Relaxed structures: BaNbO3

In BaNbO3, one Nb atom in 8 was replaced by Sb or Ta. All runs used one cell of 40 atoms, in which the atoms and the lattice relaxed.

BaNbO3 (Pm-3m), relaxed in optB88-vdW (CP2K):
{"group": "Pm-3m", "cell": {"a": 4.139}, "sites": [["Ba", "1a", 0, 0, 0], ["Nb", "1b", 0.5, 0.5, 0.5], ["O", "3c", 0, 0.5, 0.5]]}

Sb substituting for Nb in BaNbO3 (Pm-3m), 1 in 8, relaxed in r2SCAN (our DFT code):
{"group": "Pm-3m", "cell": {"a": 8.283}, "sites": [["Ba", "8g", 0.2519, 0.2519, 0.2519], ["Nb", "1b", 0.5, 0.5, 0.5], ["Nb", "3c", 0, 0.5, 0.5], ["Nb", "3d", 0, 0, 0.5], ["O", "6e", 0, 0, 0.2652], ["O", "6f", 0.251, 0.5, 0.5], ["O", "12h", 0, 0.2514, 0.5], ["Sb", "1a", 0, 0, 0]]}

Sb substituting for Nb in BaNbO3 (Pm-3m), 1 in 8, relaxed in PBEsol (our DFT code):
{"group": "Pm-3m", "cell": {"a": 8.229}, "sites": [["Ba", "8g", 0.2515, 0.2515, 0.2515], ["Nb", "1b", 0.5, 0.5, 0.5], ["Nb", "3c", 0, 0.5, 0.5], ["Nb", "3d", 0, 0, 0.5], ["O", "6e", 0, 0, 0.2644], ["O", "6f", 0.2504, 0.5, 0.5], ["O", "12h", 0, 0.2507, 0.5], ["Sb", "1a", 0, 0, 0]]}

Sb substituting for Nb in BaNbO3 (Pm-3m), 1 in 8, relaxed in optB88-vdW (CP2K):
{"group": "Pm-3m", "cell": {"a": 8.367}, "sites": [["Ba", "8g", 0.2522, 0.2522, 0.2522], ["Nb", "1b", 0.5, 0.5, 0.5], ["Nb", "3c", 0, 0.5, 0.5], ["Nb", "3d", 0, 0, 0.5], ["O", "6e", 0, 0, 0.266], ["O", "6f", 0.2512, 0.5, 0.5], ["O", "12h", 0, 0.2517, 0.5], ["Sb", "1a", 0, 0, 0]]}

Ta substituting for Nb in BaNbO3 (Pm-3m), 1 in 8, relaxed in r2SCAN (our DFT code):
{"group": "Pm-3m", "cell": {"a": 8.2}, "sites": [["Ba", "8g", 0.2509, 0.2509, 0.2509], ["Nb", "1b", 0.5, 0.5, 0.5], ["Nb", "3c", 0, 0.5, 0.5], ["Nb", "3d", 0, 0, 0.5], ["O", "6e", 0, 0, 0.2461], ["O", "6f", 0.2495, 0.5, 0.5], ["O", "12h", 0, 0.2488, 0.5], ["Ta", "1a", 0, 0, 0]]}

Ta substituting for Nb in BaNbO3 (Pm-3m), 1 in 8, relaxed in PBEsol (our DFT code):
{"group": "Pm-3m", "cell": {"a": 8.147}, "sites": [["Ba", "8g", 0.251, 0.251, 0.251], ["Nb", "1b", 0.5, 0.5, 0.5], ["Nb", "3c", 0, 0.5, 0.5], ["Nb", "3d", 0, 0, 0.5], ["O", "6e", 0, 0, 0.2472], ["O", "6f", 0.2497, 0.5, 0.5], ["O", "12h", 0, 0.2492, 0.5], ["Ta", "1a", 0, 0, 0]]}

Ta substituting for Nb in BaNbO3 (Pm-3m), 1 in 8, relaxed in optB88-vdW (CP2K):
{"group": "Pm-3m", "cell": {"a": 8.274}, "sites": [["Ba", "8g", 0.2507, 0.2507, 0.2507], ["Nb", "1b", 0.5, 0.5, 0.5], ["Nb", "3c", 0, 0.5, 0.5], ["Nb", "3d", 0, 0, 0.5], ["O", "6e", 0, 0, 0.2444], ["O", "6f", 0.2495, 0.5, 0.5], ["O", "12h", 0, 0.2486, 0.5], ["Ta", "1a", 0, 0, 0]]}
